Relaxed structures: BaSi2

The amount of Cs in BaSi2 was varied, by putting it in place of one Ba atom in cells of 72, 48 and 24 atoms. In each cell the atoms and the lattice relaxed.

BaSi2 (P6/mmm), relaxed in rVV10 (VASP):
{"group": "P6/mmm", "cell": {"a": 4.21, "c": 5.056}, "sites": [["Ba", "1a", 0, 0, 0], ["Si", "2d", "1/3", "2/3", 0.5]]}

BaSi2 (P6/mmm), relaxed in MS2 (VASP):
{"group": "P6/mmm", "cell": {"a": 4.066, "c": 5.095}, "sites": [["Ba", "1a", 0, 0, 0], ["Si", "2d", "1/3", "2/3", 0.5]]}

Cs substituting for Ba in BaSi2 (P6/mmm), 4.17% Cs, relaxed in r2SCAN (our DFT code):
{"group": "R-3m", "cell": {"a": 14.237, "c": 30.979}, "sites": [["Ba", "3b", 0, 0, 0.5], ["Ba", "6c", 0, 0, 0.1686], ["Ba", "6c", 0, 0, 0.3335], ["Ba", "9d", 0, 0.5, 0.5], ["Ba", "9e", 0, 0.5, 0], ["Ba", "18h", 0.0009, 0.5004, 0.1659], ["Ba", "18h", 0.003, 0.5015, 0.6667], ["Cs", "3a", 0, 0, 0], ["Si", "36i", 0, 0.1669, 0.7501], ["Si", "36i", 0.0001, 0.1675, 0.0868], ["Si", "36i", 0.0001, 0.1668, 0.5827], ["Si", "36i", 0.0001, 0.3336, 0.7474]]}

Cs substituting for Ba in BaSi2 (P6/mmm), 4.17% Cs, relaxed in PBEsol (our DFT code):
{"group": "R-3m", "cell": {"a": 14.158, "c": 30.187}, "sites": [["Ba", "3b", 0, 0, 0.5], ["Ba", "6c", 0, 0, 0.1686], ["Ba", "6c", 0, 0, 0.3334], ["Ba", "9d", 0, 0.5, 0.5], ["Ba", "9e", 0, 0.5, 0], ["Ba", "18h", 0.001, 0.5005, 0.166], ["Ba", "18h", 0.0026, 0.5013, 0.6667], ["Cs", "3a", 0, 0, 0], ["Si", "36i", 0.0001, 0.1674, 0.0862], ["Si", "36i", 0.0001, 0.1669, 0.7498], ["Si", "36i", 0.0001, 0.3336, 0.7486], ["Si", "36i", 0.0001, 0.1668, 0.5831]]}

Cs substituting for Ba in BaSi2 (P6/mmm), 4.17% Cs, relaxed in HSE06 (our DFT code):
{"group": "R-3m", "cell": {"a": 14.177, "c": 30.863}, "sites": [["Ba", "3b", 0, 0, 0.5], ["Ba", "6c", 0, 0, 0.1687], ["Ba", "6c", 0, 0, 0.3335], ["Ba", "9d", 0, 0.5, 0.5], ["Ba", "9e", 0, 0.5, 0], ["Ba", "18h", 0.0008, 0.5004, 0.1659], ["Ba", "18h", 0.0027, 0.5014, 0.6667], ["Cs", "3a", 0, 0, 0], ["Si", "36i", 0, 0.1669, 0.7505], ["Si", "36i", 0, 0.1668, 0.5822], ["Si", "36i", 0, 0.1676, 0.0872], ["Si", "36i", 0.0001, 0.3332, 0.0795]]}

Cs substituting for Ba in BaSi2 (P6/mmm), 4.17% Cs, relaxed in HSE12 (our DFT code):
{"group": "R-3m", "cell": {"a": 14.141, "c": 30.886}, "sites": [["Ba", "3b", 0, 0, 0.5], ["Ba", "6c", 0, 0, 0.1687], ["Ba", "6c", 0, 0, 0.3335], ["Ba", "9d", 0, 0.5, 0.5], ["Ba", "9e", 0, 0.5, 0], ["Ba", "18h", 0.0008, 0.5004, 0.1659], ["Ba", "18h", 0.0028, 0.5014, 0.6667], ["Cs", "3a", 0, 0, 0], ["Si", "36i", 0, 0.1669, 0.2495], ["Si", "36i", 0, 0.1668, 0.5822], ["Si", "36i", 0, 0.1676, 0.0872], ["Si", "36i", 0.0001, 0.3332, 0.0796]]}

Cs substituting for Ba in BaSi2 (P6/mmm), 6.25% Cs, relaxed in r2SCAN (our DFT code):
{"group": "Fmmm", "cell": {"a": 14.072, "b": 16.59, "c": 20.879}, "sites": [["Ba", "4b", 0, 0, 0.5], ["Ba", "8c", 0, 0.25, 0.25], ["Ba", "8h", 0, 0.2482, 0.5], ["Ba", "8i", 0, 0, 0.2538], ["Ba", "16k", 0.25, 0.1274, 0.25], ["Ba", "16o", 0.2462, 0.1255, 0], ["Cs", "4a", 0, 0, 0], ["Si", "16n", 0.1665, 0, 0.1409], ["Si", "16n", 0.1691, 0, 0.3889], ["Si", "32p", 0.0844, 0.1262, 0.1252], ["Si", "32p", 0.0848, 0.1231, 0.3704], ["Si", "32p", 0.1653, 0.2488, 0.377]]}

Cs substituting for Ba in BaSi2 (P6/mmm), 6.25% Cs, relaxed in PBEsol (our DFT code):
{"group": "Fmmm", "cell": {"a": 14.043, "b": 16.452, "c": 20.319}, "sites": [["Ba", "4b", 0, 0, 0.5], ["Ba", "8c", 0, 0.25, 0.25], ["Ba", "8h", 0, 0.2483, 0.5], ["Ba", "8i", 0, 0, 0.2535], ["Ba", "16k", 0.25, 0.1273, 0.25], ["Ba", "16o", 0.2467, 0.1257, 0], ["Cs", "4a", 0, 0, 0], ["Si", "16n", 0.1667, 0, 0.1396], ["Si", "16n", 0.1689, 0, 0.3881], ["Si", "32p", 0.0842, 0.126, 0.1253], ["Si", "32p", 0.0845, 0.1232, 0.3709], ["Si", "32p", 0.1657, 0.2489, 0.3766]]}

Cs substituting for Ba in BaSi2 (P6/mmm), 6.25% Cs, relaxed in HSE06 (our DFT code):
{"group": "Fmmm", "cell": {"a": 14.061, "b": 16.46, "c": 20.812}, "sites": [["Ba", "4b", 0, 0, 0.5], ["Ba", "8c", 0, 0.25, 0.25], ["Ba", "8h", 0, 0.2482, 0.5], ["Ba", "8i", 0, 0, 0.2538], ["Ba", "16k", 0.25, 0.128, 0.25], ["Ba", "16o", 0.2464, 0.1262, 0], ["Cs", "4a", 0, 0, 0], ["Si", "16n", 0.1671, 0, 0.1429], ["Si", "16n", 0.1697, 0, 0.3908], ["Si", "32p", 0.0842, 0.1258, 0.1236], ["Si", "32p", 0.0846, 0.1228, 0.3694], ["Si", "32p", 0.1655, 0.2488, 0.3767]]}

Cs substituting for Ba in BaSi2 (P6/mmm), 6.25% Cs, relaxed in HSE12 (our DFT code):
{"group": "Fmmm", "cell": {"a": 14.035, "b": 16.371, "c": 20.852}, "sites": [["Ba", "4b", 0, 0, 0.5], ["Ba", "8c", 0, 0.25, 0.25], ["Ba", "8h", 0, 0.2483, 0.5], ["Ba", "8i", 0, 0, 0.2537], ["Ba", "16k", 0.25, 0.1284, 0.25], ["Ba", "16o", 0.2462, 0.1265, 0], ["Cs", "4a", 0, 0, 0], ["Si", "16n", 0.1674, 0, 0.1439], ["Si", "16n", 0.1701, 0, 0.3916], ["Si", "32p", 0.0841, 0.1257, 0.123], ["Si", "32p", 0.0845, 0.1226, 0.3688], ["Si", "32p", 0.1656, 0.2487, 0.3767]]}

Cs substituting for Ba in BaSi2 (P6/mmm), 12.5% Cs, relaxed in r2SCAN (our DFT code):
{"group": "P6/mmm", "cell": {"a": 8.203, "c": 10.501}, "sites": [["Ba", "1b", 0, 0, 0.5], ["Ba", "3f", 0, 0.5, 0], ["Ba", "3g", 0, 0.5, 0.5], ["Cs", "1a", 0, 0, 0], ["Si", "4h", "1/3", "2/3", 0.2344], ["Si", "12o", 0.1679, 0.3358, 0.2609]]}

Cs substituting for Ba in BaSi2 (P6/mmm), 12.5% Cs, relaxed in PBEsol (our DFT code):
{"group": "P6/mmm", "cell": {"a": 8.161, "c": 10.227}, "sites": [["Ba", "1b", 0, 0, 0.5], ["Ba", "3f", 0, 0.5, 0], ["Ba", "3g", 0, 0.5, 0.5], ["Cs", "1a", 0, 0, 0], ["Si", "4h", "1/3", "2/3", 0.2387], ["Si", "12o", 0.1676, 0.3353, 0.2592]]}

Cs substituting for Ba in BaSi2 (P6/mmm), 12.5% Cs, relaxed in rVV10 (VASP):
{"group": "P6/mmm", "cell": {"a": 8.312, "c": 10.496}, "sites": [["Ba", "1b", 0, 0, 0.5], ["Ba", "3f", 0, 0.5, 0], ["Ba", "3g", 0, 0.5, 0.5], ["Cs", "1a", 0, 0, 0], ["Si", "4h", "1/3", "2/3", 0.2309], ["Si", "12o", 0.1682, 0.3363, 0.2619]]}

Cs substituting for Ba in BaSi2 (P6/mmm), 12.5% Cs, relaxed in MS2 (VASP):
{"group": "P6/mmm", "cell": {"a": 8.09, "c": 10.542}, "sites": [["Ba", "1b", 0, 0, 0.5], ["Ba", "3f", 0, 0.5, 0], ["Ba", "3g", 0, 0.5, 0.5], ["Cs", "1a", 0, 0, 0], ["Si", "4h", "1/3", "2/3", 0.226], ["Si", "12o", 0.1682, 0.3365, 0.2636]]}

Cs substituting for Ba in BaSi2 (P6/mmm), 12.5% Cs, relaxed in HSE06 (our DFT code):
{"group": "P6/mmm", "cell": {"a": 8.169, "c": 10.492}, "sites": [["Ba", "1b", 0, 0, 0.5], ["Ba", "3f", 0, 0.5, 0], ["Ba", "3g", 0, 0.5, 0.5], ["Cs", "1a", 0, 0, 0], ["Si", "4h", "1/3", "2/3", 0.2287], ["Si", "12o", 0.1682, 0.3364, 0.2631]]}

Cs substituting for Ba in BaSi2 (P6/mmm), 12.5% Cs, relaxed in HSE12 (our DFT code):
{"group": "P6/mmm", "cell": {"a": 8.142, "c": 10.513}, "sites": [["Ba", "1b", 0, 0, 0.5], ["Ba", "3f", 0, 0.5, 0], ["Ba", "3g", 0, 0.5, 0.5], ["Cs", "1a", 0, 0, 0], ["Si", "4h", "1/3", "2/3", 0.2275], ["Si", "12o", 0.1682, 0.3363, 0.2636]]}
